Relaxed structures: PtZn2Al

In PtZn2Al, one Al atom in 8 was replaced by Si, Ge or Sn. All runs used one cell of 32 atoms, in which the atoms and the lattice relaxed.

PtZn2Al (P63/mmc), relaxed in GAM (VASP):
{"group": "P6_3/mmc", "cell": {"a": 4.293, "c": 8.065}, "sites": [["Al", "2b", 0, 0, 0.25], ["Pt", "2c", "1/3", "2/3", 0.25], ["Zn", "4f", "1/3", "2/3", 0.5797]]}

PtZn2Al (P63/mmc), relaxed in r2SCAN+SOC (our DFT code):
{"group": "P6_3/mmc", "cell": {"a": 4.218, "c": 8.004}, "sites": [["Al", "2b", 0, 0, 0.25], ["Pt", "2c", "1/3", "2/3", 0.25], ["Zn", "4f", "1/3", "2/3", 0.5764]]}

PtZn2Al (P63/mmc), relaxed in HSE06 (our DFT code):
{"group": "P6_3/mmc", "cell": {"a": 4.233, "c": 8.072}, "sites": [["Al", "2b", 0, 0, 0.25], ["Pt", "2c", "1/3", "2/3", 0.25], ["Zn", "4f", "1/3", "2/3", 0.5759]]}

Si substituting for Al in PtZn2Al (P63/mmc), 1 in 8, relaxed in r2SCAN (our DFT code):
{"group": "P-6m2", "cell": {"a": 8.417, "c": 8.028}, "sites": [["Al", "1a", 0, 0, 0], ["Al", "3j", 0.0006, 0.5003, 0], ["Al", "3k", 0.501, 0.0019, 0.5], ["Pt", "1d", "1/3", "2/3", 0.5], ["Pt", "1e", "2/3", "1/3", 0], ["Pt", "3j", 0.1664, 0.3328, 0], ["Pt", "3k", 0.324, 0.162, 0.5], ["Si", "1b", 0, 0, 0.5], ["Zn", "2h", "1/3", "2/3", 0.1723], ["Zn", "2i", "2/3", "1/3", 0.3295], ["Zn", "6n", 0.1674, 0.3347, 0.3245], ["Zn", "6n", 0.3351, 0.1676, 0.1727]]}

Si substituting for Al in PtZn2Al (P63/mmc), 1 in 8, relaxed in PBEsol (our DFT code):
{"group": "P-6m2", "cell": {"a": 8.407, "c": 7.961}, "sites": [["Al", "1b", 0, 0, 0.5], ["Al", "3j", 0.501, 0.002, 0], ["Al", "3k", 0.0006, 0.5003, 0.5], ["Pt", "1c", "1/3", "2/3", 0], ["Pt", "1f", "2/3", "1/3", 0.5], ["Pt", "3j", 0.3238, 0.1619, 0], ["Pt", "3k", 0.1664, 0.3328, 0.5], ["Si", "1a", 0, 0, 0], ["Zn", "2h", "1/3", "2/3", 0.3278], ["Zn", "2i", "2/3", "1/3", 0.1706], ["Zn", "6n", 0.1673, 0.3346, 0.1751], ["Zn", "6n", 0.335, 0.1675, 0.3274]]}

Si substituting for Al in PtZn2Al (P63/mmc), 1 in 8, relaxed in GAM (VASP):
{"group": "P-6m2", "cell": {"a": 8.535, "c": 8.14}, "sites": [["Al", "1a", 0, 0, 0], ["Al", "3j", 0.001, 0.5005, 0], ["Al", "3k", 0.5012, 0.0023, 0.5], ["Pt", "1d", "1/3", "2/3", 0.5], ["Pt", "1e", "2/3", "1/3", 0], ["Pt", "3j", 0.1661, 0.3321, 0], ["Pt", "3k", 0.3206, 0.1603, 0.5], ["Si", "1b", 0, 0, 0.5], ["Zn", "2h", "1/3", "2/3", 0.1703], ["Zn", "2i", "2/3", "1/3", 0.3318], ["Zn", "6n", 0.1666, 0.3332, 0.329], ["Zn", "6n", 0.3359, 0.1679, 0.1702]]}

Si substituting for Al in PtZn2Al (P63/mmc), 1 in 8, relaxed in r2SCAN+SOC (our DFT code):
{"group": "P-6m2", "cell": {"a": 8.41, "c": 8.021}, "sites": [["Al", "1a", 0, 0, 0], ["Al", "3j", 0.0006, 0.5003, 0], ["Al", "3k", 0.5009, 0.0019, 0.5], ["Pt", "1d", "1/3", "2/3", 0.5], ["Pt", "1e", "2/3", "1/3", 0], ["Pt", "3j", 0.1664, 0.3328, 0], ["Pt", "3k", 0.3238, 0.1619, 0.5], ["Si", "1b", 0, 0, 0.5], ["Zn", "2h", "1/3", "2/3", 0.1724], ["Zn", "2i", "2/3", "1/3", 0.3295], ["Zn", "6n", 0.1674, 0.3348, 0.3244], ["Zn", "6n", 0.3351, 0.1675, 0.1727]]}

Si substituting for Al in PtZn2Al (P63/mmc), 1 in 8, relaxed in HSE06 (our DFT code):
{"group": "P-6m2", "cell": {"a": 8.432, "c": 8.098}, "sites": [["Al", "1b", 0, 0, 0.5], ["Al", "3j", 0.5009, 0.0017, 0], ["Al", "3k", 0.0006, 0.5003, 0.5], ["Pt", "1c", "1/3", "2/3", 0], ["Pt", "1f", "2/3", "1/3", 0.5], ["Pt", "3j", 0.3237, 0.1618, 0], ["Pt", "3k", 0.1664, 0.3328, 0.5], ["Si", "1a", 0, 0, 0], ["Zn", "2h", "1/3", "2/3", 0.3265], ["Zn", "2i", "2/3", "1/3", 0.1712], ["Zn", "6n", 0.167, 0.334, 0.176], ["Zn", "6n", 0.3349, 0.1675, 0.3263]]}

Ge substituting for Al in PtZn2Al (P63/mmc), 1 in 8, relaxed in r2SCAN (our DFT code):
{"group": "P-6m2", "cell": {"a": 8.449, "c": 8.016}, "sites": [["Al", "1a", 0, 0, 0], ["Al", "3j", 0.0002, 0.5001, 0], ["Al", "3k", 0.5005, 0.001, 0.5], ["Ge", "1b", 0, 0, 0.5], ["Pt", "1d", "1/3", "2/3", 0.5], ["Pt", "1e", "2/3", "1/3", 0], ["Pt", "3j", 0.1664, 0.3327, 0], ["Pt", "3k", 0.3331, 0.1665, 0.5], ["Zn", "2h", "1/3", "2/3", 0.1707], ["Zn", "2i", "2/3", "1/3", 0.3287], ["Zn", "6n", 0.1687, 0.3374, 0.3241], ["Zn", "6n", 0.3349, 0.1674, 0.1724]]}

Ge substituting for Al in PtZn2Al (P63/mmc), 1 in 8, relaxed in PBEsol (our DFT code):
{"group": "P-6m2", "cell": {"a": 8.437, "c": 7.951}, "sites": [["Al", "1a", 0, 0, 0], ["Al", "3j", 0.0002, 0.5001, 0], ["Al", "3k", 0.5004, 0.0009, 0.5], ["Ge", "1b", 0, 0, 0.5], ["Pt", "1d", "1/3", "2/3", 0.5], ["Pt", "1e", "2/3", "1/3", 0], ["Pt", "3j", 0.1664, 0.3327, 0], ["Pt", "3k", 0.333, 0.1665, 0.5], ["Zn", "2h", "1/3", "2/3", 0.1708], ["Zn", "2i", "2/3", "1/3", 0.3286], ["Zn", "6n", 0.1687, 0.3373, 0.3245], ["Zn", "6n", 0.3347, 0.1673, 0.1724]]}

Ge substituting for Al in PtZn2Al (P63/mmc), 1 in 8, relaxed in GAM (VASP):
{"group": "P-6m2", "cell": {"a": 8.592, "c": 8.085}, "sites": [["Al", "1b", 0, 0, 0.5], ["Al", "3j", 0.5008, 0.0017, 0], ["Al", "3k", 0.0006, 0.5003, 0.5], ["Ge", "1a", 0, 0, 0], ["Pt", "1c", "1/3", "2/3", 0], ["Pt", "1f", "2/3", "1/3", 0.5], ["Pt", "3j", 0.3298, 0.1649, 0], ["Pt", "3k", 0.1657, 0.3313, 0.5], ["Zn", "2h", "1/3", "2/3", 0.3321], ["Zn", "2i", "2/3", "1/3", 0.1688], ["Zn", "6n", 0.1702, 0.3405, 0.1723], ["Zn", "6n", 0.3358, 0.1679, 0.33]]}

Ge substituting for Al in PtZn2Al (P63/mmc), 1 in 8, relaxed in r2SCAN+SOC (our DFT code):
{"group": "P-6m2", "cell": {"a": 8.441, "c": 8.013}, "sites": [["Al", "1a", 0, 0, 0], ["Al", "3j", 0.0002, 0.5001, 0], ["Al", "3k", 0.5005, 0.001, 0.5], ["Ge", "1b", 0, 0, 0.5], ["Pt", "1d", "1/3", "2/3", 0.5], ["Pt", "1e", "2/3", "1/3", 0], ["Pt", "3j", 0.1664, 0.3327, 0], ["Pt", "3k", 0.3328, 0.1664, 0.5], ["Zn", "2h", "1/3", "2/3", 0.1709], ["Zn", "2i", "2/3", "1/3", 0.3287], ["Zn", "6n", 0.1688, 0.3376, 0.3239], ["Zn", "6n", 0.3349, 0.1674, 0.1725]]}

Ge substituting for Al in PtZn2Al (P63/mmc), 1 in 8, relaxed in HSE06 (our DFT code):
{"group": "P-6m2", "cell": {"a": 8.464, "c": 8.089}, "sites": [["Al", "1a", 0, 0, 0], ["Al", "3j", 0.0002, 0.5001, 0], ["Al", "3k", 0.5004, 0.0009, 0.5], ["Ge", "1b", 0, 0, 0.5], ["Pt", "1d", "1/3", "2/3", 0.5], ["Pt", "1e", "2/3", "1/3", 0], ["Pt", "3j", 0.1664, 0.3328, 0], ["Pt", "3k", 0.3327, 0.1664, 0.5], ["Zn", "2h", "1/3", "2/3", 0.172], ["Zn", "2i", "2/3", "1/3", 0.3282], ["Zn", "6n", 0.1684, 0.3367, 0.3234], ["Zn", "6n", 0.3348, 0.1674, 0.1734]]}

Sn substituting for Al in PtZn2Al (P63/mmc), 1 in 8, relaxed in r2SCAN (our DFT code):
{"group": "P-6m2", "cell": {"a": 8.523, "c": 8.0}, "sites": [["Al", "1a", 0, 0, 0], ["Al", "3j", 0.5003, 0.0006, 0], ["Al", "3k", 0.0014, 0.5007, 0.5], ["Pt", "1d", "1/3", "2/3", 0.5], ["Pt", "1e", "2/3", "1/3", 0], ["Pt", "3j", 0.1665, 0.3329, 0], ["Pt", "3k", 0.3478, 0.1739, 0.5], ["Sn", "1b", 0, 0, 0.5], ["Zn", "2h", "1/3", "2/3", 0.1682], ["Zn", "2i", "2/3", "1/3", 0.326], ["Zn", "6n", 0.1721, 0.3441, 0.3233], ["Zn", "6n", 0.3343, 0.1671, 0.1719]]}

Sn substituting for Al in PtZn2Al (P63/mmc), 1 in 8, relaxed in PBEsol (our DFT code):
{"group": "P-6m2", "cell": {"a": 8.508, "c": 7.94}, "sites": [["Al", "1a", 0, 0, 0], ["Al", "3j", 0.5003, 0.0007, 0], ["Al", "3k", 0.0015, 0.5008, 0.5], ["Pt", "1d", "1/3", "2/3", 0.5], ["Pt", "1e", "2/3", "1/3", 0], ["Pt", "3j", 0.1664, 0.3329, 0], ["Pt", "3k", 0.3479, 0.1739, 0.5], ["Sn", "1b", 0, 0, 0.5], ["Zn", "2h", "1/3", "2/3", 0.1685], ["Zn", "2i", "2/3", "1/3", 0.326], ["Zn", "6n", 0.172, 0.3439, 0.3237], ["Zn", "6n", 0.334, 0.167, 0.1721]]}

Sn substituting for Al in PtZn2Al (P63/mmc), 1 in 8, relaxed in GAM (VASP):
{"group": "P-6m2", "cell": {"a": 8.684, "c": 7.989}, "sites": [["Al", "1a", 0, 0, 0], ["Al", "3j", 0.5002, 0.0004, 0], ["Al", "3k", 0.0011, 0.5005, 0.5], ["Pt", "1d", "1/3", "2/3", 0.5], ["Pt", "1e", "2/3", "1/3", 0], ["Pt", "3j", 0.1663, 0.3325, 0], ["Pt", "3k", 0.3462, 0.1731, 0.5], ["Sn", "1b", 0, 0, 0.5], ["Zn", "2h", "1/3", "2/3", 0.1665], ["Zn", "2i", "2/3", "1/3", 0.3285], ["Zn", "6n", 0.1727, 0.3453, 0.3277], ["Zn", "6n", 0.3328, 0.1664, 0.1698]]}

Sn substituting for Al in PtZn2Al (P63/mmc), 1 in 8, relaxed in r2SCAN+SOC (our DFT code):
{"group": "P-6m2", "cell": {"a": 8.515, "c": 7.996}, "sites": [["Al", "1a", 0, 0, 0], ["Al", "3j", 0.5003, 0.0006, 0], ["Al", "3k", 0.0013, 0.5006, 0.5], ["Pt", "1d", "1/3", "2/3", 0.5], ["Pt", "1e", "2/3", "1/3", 0], ["Pt", "3j", 0.1665, 0.3329, 0], ["Pt", "3k", 0.3475, 0.1737, 0.5], ["Sn", "1b", 0, 0, 0.5], ["Zn", "2h", "1/3", "2/3", 0.1683], ["Zn", "2i", "2/3", "1/3", 0.326], ["Zn", "6n", 0.1721, 0.3442, 0.3232], ["Zn", "6n", 0.3343, 0.1672, 0.172]]}

Sn substituting for Al in PtZn2Al (P63/mmc), 1 in 8, relaxed in HSE06 (our DFT code):
{"group": "P-6m2", "cell": {"a": 8.545, "c": 8.058}, "sites": [["Al", "1b", 0, 0, 0.5], ["Al", "3j", 0.001, 0.5005, 0], ["Al", "3k", 0.5003, 0.0006, 0.5], ["Pt", "1c", "1/3", "2/3", 0], ["Pt", "1f", "2/3", "1/3", 0.5], ["Pt", "3j", 0.347, 0.1735, 0], ["Pt", "3k", 0.1665, 0.333, 0.5], ["Sn", "1a", 0, 0, 0], ["Zn", "2h", "1/3", "2/3", 0.3312], ["Zn", "2i", "2/3", "1/3", 0.174], ["Zn", "6n", 0.1719, 0.3438, 0.1771], ["Zn", "6n", 0.3342, 0.1671, 0.3273]]}
